Orthorhombic Ni5Cu2 from first principles

This crystal was derived from Co5Cu2 (Immm; itself made from Co by substitution) by replacing Co by Ni.

How was it computed?
r2SCAN: meta-GGA DFT (our DFT code), gave the structure
HSE06: hybrid DFT (our DFT code), at the r2SCAN geometry
PBEsol: plane-wave DFT (our DFT code), relaxed for itself
PET-OMat-S: machine-learned potential, relaxed for itself

Computing times, on virtual CPUs of a shared AMD EPYC server
Method | k-points | One run
r2SCAN (our DFT code) | 14×14×14 | 3 min on 4 CPUs
r2SCAN (VASP) | 14×14×14 | not given
PBEsol (our DFT code) | 14×14×14 | 2 min on 2 CPUs
r2SCAN (our DFT code, second run) | 14×14×14 | 96 s on 4 CPUs
HSE06 (our DFT code) | 11×11×11 | 2 min on 16 CPUs
HSEsol (our DFT code) | 11×11×11 | 2.2 min on 16 CPUs
PET-OMat-S | n/a | under 1 s on 1 CPU
PBEsol+DMFT (w2dynamics) | 14×14×14 | not given
One run is the wall time to compute the 7-atom cell from scratch, at fixed geometry with those k-points, plus any analysis of its bands, orbitals and charges, which differs between methods. DMFT's k-points and times are for primitive cells, which can have fewer atoms, and one run covers its bands and all the iterations of its loop.

r2SCAN tends to overstate a metal's moments. HSE06 tends to make a metal's bands too wide and its moments too large, so a GGA is often nearer to measurement. The density of states is a broadened average over interpolated bands, and can be 20% or more from the value at the Fermi level itself. The spins were started parallel, and another order may lie lower.

Where are the atoms?
The crystal is orthorhombic (Immm). Its primitive cell in POSCAR format:
Ni5Cu2
1.0
-2.4835 0 0
0 3.4867 0
1.2418 -1.7434 -8.6951
Ni Cu
5 2
Direct
0.9302 0.9302 0.8604
0.7846 0.7846 0.5692
0.2154 0.2154 0.4308
0.0698 0.0698 0.1396
0.5 0.5 0
0.3575 0.3575 0.7149
0.6425 0.6425 0.2851

What is known of its stability?
At 0 K, PET-OMat-S finds no imaginary vibration in a supercell of 56 atoms. In r2SCAN it is unstable against its elements.

What does the calculation predict?
Formation energy (eV/atom): r2SCAN gives 0.050, PBEsol gives 0.035, PET-OMat-S gives 0.032
Spin moment per atom (μB): r2SCAN gives 0.45, HSE06 gives 0.60, PBEsol gives 0.34
Volume per atom (Å³): r2SCAN gives 10.76, PBEsol gives 10.62, PET-OMat-S gives 11.01
Bulk modulus (GPa): PET-OMat-S gives 189
Density of states at E_F (states/eV per atom): r2SCAN gives 1.08, HSE06 gives 0.24, PBEsol gives 1.46

It has no band gap in r2SCAN, and the states at the Fermi level are mainly Ni d. It has none in HSE06 or HSEsol either. Dynamical mean-field theory (PBEsol+DMFT in w2dynamics; U = 8.5 eV and J = 0.93 eV on Ni d) describes the paramagnet at 600 K. Such results depend on U and J. The paramagnet is a Fermi liquid. It has a mass enhancement of 2.2 and no large unscreened d moment.